Relaxed structures: NiAs2

Biaxial strain was applied to NiAs2 in the (001) plane. Positive strain is tensile. The atoms and the rest of the lattice relaxed, so that the only stress is the imposed one.

NiAs2 (Pnnm), relaxed in WC (SIESTA):
{"group": "Pnnm", "cell": {"a": 4.784, "b": 5.789, "c": 3.544}, "sites": [["As", "4g", 0.2061, 0.3678, 0], ["Ni", "2a", 0, 0, 0]]}

NiAs2 (Pnnm), -1.6% biaxial strain in the (001) plane, relaxed in r2SCAN (VASP):
{"group": "Pnnm", "cell": {"a": 4.673, "b": 5.677, "c": 3.61}, "sites": [["As", "4g", 0.2088, 0.3705, 0], ["Ni", "2a", 0, 0, 0]]}

NiAs2 (Pnnm), -1.6% biaxial strain in the (001) plane, relaxed in PBEsol (VASP):
{"group": "Pnnm", "cell": {"a": 4.631, "b": 5.66, "c": 3.604}, "sites": [["As", "4g", 0.2119, 0.3684, 0], ["Ni", "2a", 0, 0, 0]]}

NiAs2 (Pnnm), -1.6% biaxial strain in the (001) plane, relaxed in WC (SIESTA):
{"group": "Pnnm", "cell": {"a": 4.707, "b": 5.696, "c": 3.605}, "sites": [["As", "4g", 0.2105, 0.3685, 0], ["Ni", "2a", 0, 0, 0]]}

NiAs2 (Pnnm), -0.8% biaxial strain in the (001) plane, relaxed in r2SCAN (VASP):
{"group": "Pnnm", "cell": {"a": 4.711, "b": 5.723, "c": 3.584}, "sites": [["As", "4g", 0.2069, 0.3703, 0], ["Ni", "2a", 0, 0, 0]]}

NiAs2 (Pnnm), -0.8% biaxial strain in the (001) plane, relaxed in PBEsol (VASP):
{"group": "Pnnm", "cell": {"a": 4.668, "b": 5.706, "c": 3.574}, "sites": [["As", "4g", 0.2096, 0.3679, 0], ["Ni", "2a", 0, 0, 0]]}

NiAs2 (Pnnm), -0.8% biaxial strain in the (001) plane, relaxed in WC (SIESTA):
{"group": "Pnnm", "cell": {"a": 4.745, "b": 5.742, "c": 3.575}, "sites": [["As", "4g", 0.2082, 0.3682, 0], ["Ni", "2a", 0, 0, 0]]}

NiAs2 (Pnnm), +0.8% biaxial strain in the (001) plane, relaxed in r2SCAN (VASP):
{"group": "Pnnm", "cell": {"a": 4.786, "b": 5.815, "c": 3.531}, "sites": [["As", "4g", 0.2032, 0.37, 0], ["Ni", "2a", 0, 0, 0]]}

NiAs2 (Pnnm), +0.8% biaxial strain in the (001) plane, relaxed in WC (SIESTA):
{"group": "Pnnm", "cell": {"a": 4.822, "b": 5.835, "c": 3.511}, "sites": [["As", "4g", 0.2039, 0.3674, 0], ["Ni", "2a", 0, 0, 0]]}

NiAs2 (Pnnm), +1.6% biaxial strain in the (001) plane, relaxed in r2SCAN (VASP):
{"group": "Pnnm", "cell": {"a": 4.824, "b": 5.862, "c": 3.503}, "sites": [["As", "4g", 0.2014, 0.3699, 0], ["Ni", "2a", 0, 0, 0]]}

NiAs2 (Pnnm), +1.6% biaxial strain in the (001) plane, relaxed in WC (SIESTA):
{"group": "Pnnm", "cell": {"a": 4.86, "b": 5.881, "c": 3.476}, "sites": [["As", "4g", 0.2017, 0.367, 0], ["Ni", "2a", 0, 0, 0]]}

NiAs2 (Pnnm), +1.6% biaxial strain in the (001) plane, other dimensions held, relaxed in r2SCAN (VASP):
{"group": "Pnnm", "cell": {"a": 4.824, "b": 5.862, "c": 3.557}, "sites": [["As", "4g", 0.2029, 0.3705, 0], ["Ni", "2a", 0, 0, 0]]}

NiAs2 (Pnnm), +1.6% biaxial strain in the (001) plane, other dimensions held, relaxed in PBEsol (VASP):
{"group": "Pnnm", "cell": {"a": 4.781, "b": 5.844, "c": 3.544}, "sites": [["As", "4g", 0.2053, 0.3678, 0], ["Ni", "2a", 0, 0, 0]]}

NiAs2 (Pnnm), +1.6% biaxial strain in the (001) plane, other dimensions held, relaxed in WC (SIESTA):
{"group": "Pnnm", "cell": {"a": 4.86, "b": 5.881, "c": 3.544}, "sites": [["As", "4g", 0.204, 0.3679, 0], ["Ni", "2a", 0, 0, 0]]}
